Ca2HfZrAs4 (P2/m)

Ca2HfZrAs4 was derived from Sr2HfZrP4 (P2/m) by replacing Sr by Ca, then replacing P by As.

How was it computed?
The geometry is from r2SCAN (our DFT code, 500 eV cutoff) under symmetry constraints. Values from the hybrid HSE06 (our DFT code), PBEsol (our DFT code) and the machine-learned potential PET-OMat-S follow a separate relaxation.

Computing times, on virtual CPUs of a shared AMD EPYC server
Method | k-points | One run
r2SCAN (our DFT code) | 6×9×5 | 1.7 min on 1 CPU
PBEsol (our DFT code) | 6×9×5 | 68 s on 1 CPU
LAK (VASP) | 6×9×5 | not given
MS-PBEl (VASP) | 6×9×5 | not given
HSE06 (our DFT code) | 5×7×4 | 67 s on 4 CPUs
HISS (our DFT code) | 5×7×4 | 68 s on 4 CPUs
PET-OMat-S | n/a | under 1 s on 1 CPU
One run is the wall time to compute the 8-atom cell from scratch, at fixed geometry with those k-points, plus any analysis of its bands, orbitals and charges, which differs between methods.

HSE06 tends to make a metal's bands too wide and its moments too large, so a GGA is often nearer to measurement. The density of states is a broadened average over interpolated bands, and can be 20% or more from the value at the Fermi level itself.

What does the calculation predict?
Property | r2SCAN | HSE06 | PBEsol | PET-OMat-S
Formation energy (eV/atom) | −1.391 | −1.330 | −1.187 | −1.155
Volume per atom (Å³) | 22.92 | 22.90 | 22.10 | 23.12
Bulk modulus (GPa) | n/a | 77 | 78 | 72
Density of states at E_F (states/eV per atom) | 0.11 | 0.08 | 0.16 | n/a
Shear modulus (GPa) | n/a | 53 | 49 | 44
Debye temperature from elasticity (K) | n/a | 349 | 334 | 319
Highest phonon at Γ (cm⁻¹) | 238 | 239 | 241 | 223

It has no band gap in r2SCAN, and the states at the Fermi level are mainly As p and Zr d. It has none in HSE06 or HISS either.

What is known of its stability?
At 0 K, r2SCAN finds no imaginary vibration at the zone centre.

Where are the atoms?
data_Ca2HfZrAs4
_symmetry_space_group_name_H-M 'P2/m'
_symmetry_Int_Tables_number 10
_cell_length_a 6.849
_cell_length_b 3.951
_cell_length_c 7.149
_cell_angle_alpha 90
_cell_angle_beta 108.6
_cell_angle_gamma 90
loop_
_atom_site_label
_atom_site_fract_x
_atom_site_fract_y
_atom_site_fract_z
As1 0.2396 0 0.7246
As2 0.2561 0.5 0.2743
Ca1 0 0 0
Ca2 0.5 0.5 0
Zr1 0.5 0 0.5
Hf1 0 0.5 0.5